ScNiO3 (Pnma)

This crystal was derived from BiNiO3 (P-1) by replacing Bi by Sc.

How was it computed?
The geometry is from r2SCAN (VASP, 520 eV cutoff) under symmetry constraints. Values from PBEsol (VASP) and the machine-learned potential PET-OMat-S follow a separate relaxation.

Computing times, on virtual CPUs of a shared Intel Xeon server
Method | k-points | One run
r2SCAN (VASP) | 6×6×4 | not given
PBEsol (VASP) | 6×6×4 | not given
HSE06 (VASP) | 3×3×3 | not given
PET-OMat-S | n/a | under 1 s on 1 CPU
PBEsol+DMFT (w2dynamics) | 8×6×6 | 13 min on 8 CPUs
One run is the wall time to compute the 20-atom cell from scratch, at fixed geometry with those k-points, plus any analysis of its bands, orbitals and charges, which differs between methods. DMFT's k-points and times are for primitive cells, which can have fewer atoms, and one run covers its bands and all the iterations of its loop.

r2SCAN often misses the gap of magnetic compounds like this one. Bulk ScNiO3 was computed with parallel spins. At its relaxed geometry under PBEsol, the lower of two antiparallel starts ends within 15 meV per magnetic atom, so the true order is left open. That test may not hold for r2SCAN, which finds much larger moments.

What does the calculation predict?
Method | Formation energy (eV/atom) | Spin moment per atom (μB) | Volume per atom (Å³) | Bulk modulus (GPa)
r2SCAN | −2.474 | 0.20 | 9.55 | n/a
PBEsol | −2.240 | 0.19 | 9.39 | n/a
PET-OMat-S | n/a | n/a | 9.91 | 166

It has no band gap in r2SCAN. Dynamical mean-field theory (PBEsol+DMFT in w2dynamics; U = 8.9 eV and J = 0.93 eV on Ni d; a static U of 8 eV on O p) describes the paramagnet at 600 K. Such results depend on U and J, and some true Mott insulators stay metals. The paramagnet is a metal whose quasiparticles are damped, so its mass enhancement is rough. It has a mass enhancement of 2.9 and no large unscreened d moment.

What is known of its stability?
At 0 K, PET-OMat-S finds no imaginary vibration in a supercell of 80 atoms.

Where are the atoms?
The crystal is orthorhombic (Pnma). Its primitive cell in POSCAR format:
ScNiO3
1.0
4.9425 -0.067 -0.0065
0.0723 5.345 -0.0907
0.0112 0.1224 7.2233
O Ni Sc
12 4 4
Direct
0.131 0.9513 0.75
0.869 0.0487 0.25
0.1876 0.6893 0.0648
0.8124 0.3107 0.9352
0.1876 0.6893 0.4352
0.8124 0.3107 0.5648
0.3124 0.1893 0.0648
0.6876 0.8107 0.9352
0.3124 0.1893 0.4352
0.6876 0.8107 0.5648
0.369 0.4513 0.75
0.631 0.5487 0.25
0 0 0
0 0 0.5
0.5 0.5 0
0.5 0.5 0.5
0.0281 0.4172 0.25
0.9719 0.5828 0.75
0.4719 0.9172 0.25
0.5281 0.0828 0.75